Computed properties of Ti2W2Co2NiPt (Cmmm)

This crystal was modelled from TiWCoPt (Pmmm; itself made from TiCo3 by substitution) by replacing 50% of the Pt by Ni in an ordered pattern.

The geometry is from r2SCAN (VASP, 450 eV cutoff) under symmetry constraints. Single-point runs followed with the hybrid HSE06 (VASP). Values from PBEsol (VASP) and the machine-learned potential SevenNet-0 follow a separate relaxation.

Computing times, on virtual CPUs of a shared Intel Xeon server
Method | k-points | One run
r2SCAN (VASP) | 7×7×10 | not given
r2SCAN (GPAW) | 7×7×10 | 3.8 min on 8 CPUs
PBEsol (VASP) | 7×7×10 | not given
mBEEF (VASP) | 7×7×10 | not given
LAK (VASP) | 7×7×10 | not given
HSE06 (VASP) | 6×6×8 | not given
N12-SX (VASP) | 6×6×8 | not given
SevenNet-0 | n/a | under 1 s on 1 CPU
One run is the wall time to compute the 8-atom cell from scratch, at fixed geometry with those k-points, plus any analysis of its bands, orbitals and charges, which differs between methods. HSE06 (VASP) takes its exact exchange from every second k-point along each axis. N12-SX (VASP) takes its exact exchange from every second k-point along each axis.

The properties listed below are for a state with no moment on Co or Ni. HSE06 tends to make a metal's bands too wide and its moments too large, so a GGA is often nearer to measurement. The density of states is a broadened average over interpolated bands, and can be 20% or more from the value at the Fermi level itself. The k-mesh alone can make changes of about 3% in the density of states, so its trend here is hardly resolved.

{"space_group": "Cmmm (No. 65)", "abc_angstrom": [7.337, 7.552, 3.894], "angles": [90, 90, 90], "sites": [["Ti", "4e", 0.25, 0.25, 0], ["Co", "4h", 0.2526, 0, 0.5], ["W", "4j", 0, 0.2666, 0.5], ["Ni", "2b", 0, 0.5, 0], ["Pt", "2a", 0, 0, 0]]}

Property | Method and value
Formation energy (eV/atom) | r2SCAN gives −0.141, PBEsol gives −0.233, SevenNet-0 gives −0.315
Volume per atom (Å³) | r2SCAN gives 13.49, PBEsol gives 13.24, SevenNet-0 gives 13.69
Bulk modulus (GPa) | SevenNet-0 gives 238
Density of states at E_F (states/eV per atom) | r2SCAN gives 0.89, HSE06 gives 0.60, PBEsol gives 0.93

It has no band gap in r2SCAN. It has none in HSE06 or N12-SX either. The force field EAM has no result, as it relaxes the parent to another structure.

At 0 K, SevenNet-0 finds it unstable, with imaginary vibration in a supercell of 64 atoms (down to 39i cm⁻¹).